Computed properties of GaInSe3 (Cmc21)

This crystal was modelled from GaAlSe3 (Cmc21) by replacing Al by In.

VASP relaxed the cell in HSE06+D3, with PBE PAW potentials (Ga_d, Se, In_d), a 450 eV cutoff, Gaussian smearing of 0.02 eV, 25% exact exchange screened at 0.2 1/Å, and energies, forces and stresses corrected to twice the k-points along each axis by r2SCAN's change. A copy was also relaxed with r2SCAN+D3(BJ) (VASP) and the machine-learned potential SevenNet-0+D3(BJ).

Computing times, on virtual CPUs of a shared AMD EPYC server
Method | k-points | One run
HSE06+D3 (VASP) | 3×2×3 | 12 min on 12 CPUs
r2SCAN+D3(BJ) (VASP) | 6×4×6 | 6 min on 2 CPUs
TM (VASP) | 6×4×6 | 6.3 min on 2 CPUs
SevenNet-0+D3(BJ) | n/a | under 1 s on 1 CPU
One run is the wall time to compute the 10-atom cell from scratch, at fixed geometry with those k-points, plus any analysis of its bands, orbitals and charges, which differs between methods. Semilocal runs correct the energies, forces and stresses of HSE06+D3 (VASP) for a coarse k-mesh, and a single run's time leaves them out.

HSE06+D3 (VASP): In tests on layered crystals, this functional mostly had a layer's own lattice within 1%, but put the layers 2 to 3% too far apart. The HSE06+D3 k-mesh is coarse, which can put its gap about 0.1 eV off.

{"space_group": "Cmc21 (No. 36)", "abc_angstrom": [3.929, 20.463, 6.444], "angles": [90, 90, 90], "sites": [["In", "4a", 0, 0.6665, 0.445], ["Ga", "4a", 0, 0.1183, 0.0036], ["Se", "4a", 0, 0.103, 0.6394], ["Se", "4a", 0, 0.2222, 0.1909], ["Se", "4a", 0, 0.5658, 0.1547]]}

At 0 K, SevenNet-0+D3(BJ) finds no imaginary vibration in a supercell of 80 atoms.

Band gap (eV): HSE06+D3 gives 1.89, r2SCAN+D3(BJ) gives 1.40
Formation energy (eV/atom): r2SCAN+D3(BJ) gives −0.693, SevenNet-0+D3(BJ) gives −0.561
Volume per atom (Å³): HSE06+D3 gives 25.91, r2SCAN+D3(BJ) gives 25.63, SevenNet-0+D3(BJ) gives 25.43
Bulk modulus (GPa): SevenNet-0+D3(BJ) gives 32

In HSE06+D3 the gap is indirect; the conduction edge is mainly In s and Se p. Rev-vdW-DF2 in the program VASP disagrees on the band gap, giving 0.67 eV.